In6Al2P7As (P3m1)

This crystal was modelled from Ga6Al2P7As (P3m1; itself made from GaP by substitution) by replacing Ga by In.

How was it computed?
VASP relaxed the cell in r2SCAN, with PBE PAW potentials (Al, P, As, In_d), a 520 eV cutoff, Gaussian smearing of 0.1 eV. That geometry also served for the hybrid HSE06 (VASP). A copy was also relaxed with PBEsol (VASP).

Computing times, on virtual CPUs of a shared Intel Xeon server
Method | k-points | One run
r2SCAN (VASP) | 7×7×1 | 5.3 min on 2 CPUs
PBEsol (VASP) | 7×7×1 | 2.7 min on 2 CPUs
r2SCAN+rVV10 (VASP) | 7×7×1 | 30 min on 2 CPUs
HSE06 (VASP) | 4×4×1 | 4 min on 16 CPUs
One run is the wall time to compute the 16-atom cell from scratch, at fixed geometry with those k-points, plus any analysis of its bands, orbitals and charges, which differs between methods.

The formation energy's elemental references include orthorhombic P.

What does the calculation predict?
Property | Method and value
Band gap (eV) | r2SCAN gives 1.45, HSE06 gives 1.80, PBEsol gives 0.94
Formation energy (eV/atom) | r2SCAN gives −0.434, PBEsol gives −0.266
Volume per atom (Å³) | r2SCAN gives 24.65, PBEsol gives 24.41
Harmonic-mean electron mass (m_e) | r2SCAN gives 0.115, PBEsol gives 0.085

In r2SCAN the gap is direct; the valence edge is mainly P p; the conduction edge is mainly P s and In s.

What is known of its stability?
At 0 K, the machine-learned potential PET-OMAD-S finds no imaginary vibration in a supercell of 64 atoms.

Where are the atoms?
The crystal is trigonal (P3m1). Its primitive cell in fractional coordinates:
a, b, c = 4.106, 4.106, 27.017 Å; α, β, γ = 90°, 90°, 120°
Al 0.3333 0.6667 0.9957
Al 0 0 0.6263
P 0 0 0.7802
P 0.3333 0.6667 0.908
P 0 0 0.5386
P 0.3333 0.6667 0.6518
P 0 0 0.2833
P 0.3333 0.6667 0.4108
P 0.3333 0.6667 0.1557
In 0 0 0.8746
In 0.3333 0.6667 0.7469
In 0 0 0.3778
In 0.3333 0.6667 0.5053
In 0 0 0.1225
In 0.3333 0.6667 0.2502
As 0 0 0.0245